Crystal record: In3GaSe2TeS (P31m)

This crystal was built from In3GaSe2S2 (P3m1; itself made from InSe by substitution) by replacing 50% of the S by Te in an ordered pattern.

Method
We optimised the atoms and lattice with plane-wave PBE+D3(BJ) in VASP, keeping the symmetry. We then ran the hybrid HSE06@PBE (GPAW) and r2SCAN+D4 (VASP) on the result.

Computing times, on virtual CPUs of a shared server
Method | k-points | One run
PBE+D3(BJ) (VASP) | 3×3×1 | not given
r2SCAN+D4 (VASP) | 3×3×1 | not given
HSE06@PBE (GPAW) | 2×2×1 | 2.3 min on 6 CPUs
One run is the wall time to compute the 24-atom cell from scratch, at fixed geometry with those k-points, plus any analysis of its bands, orbitals and charges, which differs between methods.

Spin-orbit coupling is left out of the properties listed below, though the crystal holds Te. The formation energy's elemental references include the S8 molecule.

Structure
Trigonal, P31m (No. 157), with a = 6.902 Å, c = 17.002 Å
Te 1a (0, 0, 0.5740), 2b (1/3, 2/3, 0.9194)
S 2b (1/3, 2/3, 0.5946), 1a (0, 0, 0.8939)
Ga 1a (0, 0, 0.3344), 2b (1/3, 2/3, 0.3329)
Se 3c (0, 0.6686, 0.1015), 3c (0, 0.6644, 0.3975)
In 3c (0, 0.6747, 0.8269), 3c (0, 0.6542, 0.6632), 1a (0, 0, 0.1799), 2b (1/3, 2/3, 0.1784)

Properties
Band gap (eV): PBE+D3(BJ) gives 0.38, HSE06@PBE gives 1.00, r2SCAN+D4 gives 0.76
Formation energy (eV/atom): PBE+D3(BJ) gives −0.437
Volume per atom (Å³): PBE+D3(BJ) gives 29.23
Harmonic-mean electron mass (m_e): PBE+D3(BJ) gives 0.090
Harmonic-mean hole mass (m_e): PBE+D3(BJ) gives 0.16

In PBE+D3(BJ) the gap is direct in this ordered cell.